Relaxed structures: Cu2Sb

The amount of Sn in Cu2Sb was varied, by putting it in place of one Sb atom in cells of 24 and 12 atoms. In each cell the atoms and the lattice relaxed.

Cu2Sb (P4/nmm), relaxed in PBEsol (GPAW):
{"group": "P4/nmm", "origin": 2, "cell": {"a": 3.961, "c": 6.053}, "sites": [["Cu", "2a", 0.25, 0.75, 0], ["Cu", "2c", 0.25, 0.25, 0.734], ["Sb", "2c", 0.25, 0.25, 0.3019]]}

Sn substituting for Sb in Cu2Sb (P4/nmm), 12.5% Sn, relaxed in r2SCAN (VASP):
{"group": "I4mm", "cell": {"a": 7.985, "c": 12.134}, "sites": [["Cu", "2a", 0, 0, 0.1319], ["Cu", "2a", 0, 0, 0.6312], ["Cu", "4b", 0, 0.5, 0.1336], ["Cu", "8c", 0.249, 0.249, 0.3674], ["Cu", "8d", 0, 0.2502, 0.5005], ["Cu", "8d", 0, 0.2503, 0.9997], ["Sb", "2a", 0, 0, 0.85], ["Sb", "4b", 0, 0.5, 0.3512], ["Sb", "8c", 0.2489, 0.2489, 0.1497], ["Sn", "2a", 0, 0, 0.3482]]}

Sn substituting for Sb in Cu2Sb (P4/nmm), 12.5% Sn, relaxed in PBE (VASP):
{"group": "I4mm", "cell": {"a": 8.053, "c": 12.32}, "sites": [["Cu", "2a", 0, 0, 0.1312], ["Cu", "2a", 0, 0, 0.6308], ["Cu", "4b", 0, 0.5, 0.1331], ["Cu", "8c", 0.2493, 0.2493, 0.3679], ["Cu", "8d", 0, 0.2503, 0.5004], ["Cu", "8d", 0, 0.2503, 0.9997], ["Sb", "2a", 0, 0, 0.8485], ["Sb", "4b", 0, 0.5, 0.3497], ["Sb", "8c", 0.249, 0.249, 0.1512], ["Sn", "2a", 0, 0, 0.3465]]}

Sn substituting for Sb in Cu2Sb (P4/nmm), 25% Sn, relaxed in r2SCAN (VASP):
12
Lattice="-3.9672 3.9672 0 -3.9672 -3.9672 0 3.9672 0 6.1151" pbc="T T T"
Cu -1.984 -1.981 0.001
Cu -3.964 0 0.001
Cu -0.003 0 0.001
Cu -1.984 1.981 0.001
Cu -5.951 0 1.633
Cu -1.984 0 1.618
Sb -3.967 -1.984 1.842
Sb -3.967 1.984 1.842
Sn 1.984 0 4.25
Sb -1.984 0 4.284
Cu 0 -1.984 4.493
Cu 0 1.984 4.493

Sn substituting for Sb in Cu2Sb (P4/nmm), 25% Sn, relaxed in PBE (VASP):
12
Lattice="-3.9988 3.9988 0 -3.9988 -3.9988 0 3.9988 0 6.2262" pbc="T T T"
Cu -1.999 -1.998 0.002
Cu -3.997 0 0.002
Cu -0.002 0 0.002
Cu -1.999 1.998 0.002
Cu -1.999 0 1.637
Cu -5.998 0 1.653
Sb -3.999 -1.999 1.896
Sb -3.999 1.999 1.896
Sb -1.999 0 4.338
Sn 1.999 0 4.305
Cu 0 -1.999 4.587
Cu 0 1.999 4.587

Sn substituting for Sb in Cu2Sb (P4/nmm), 25% Sn, relaxed in PBEsol (GPAW):
12
Lattice="-3.9236 3.9236 0 -3.9236 -3.9236 0 3.9236 0 6.1274" pbc="T T T"
Cu -1.962 -1.961 0.001
Cu -3.923 0 0.001
Cu -0.001 0 0.001
Cu -1.962 1.961 0.001
Cu -5.885 0 1.637
Cu -1.962 0 1.622
Sb -3.924 -1.962 1.871
Sb -3.924 1.962 1.871
Sn 1.962 0 4.239
Sb -1.962 0 4.263
Cu 0 -1.962 4.502
Cu 0 1.962 4.502
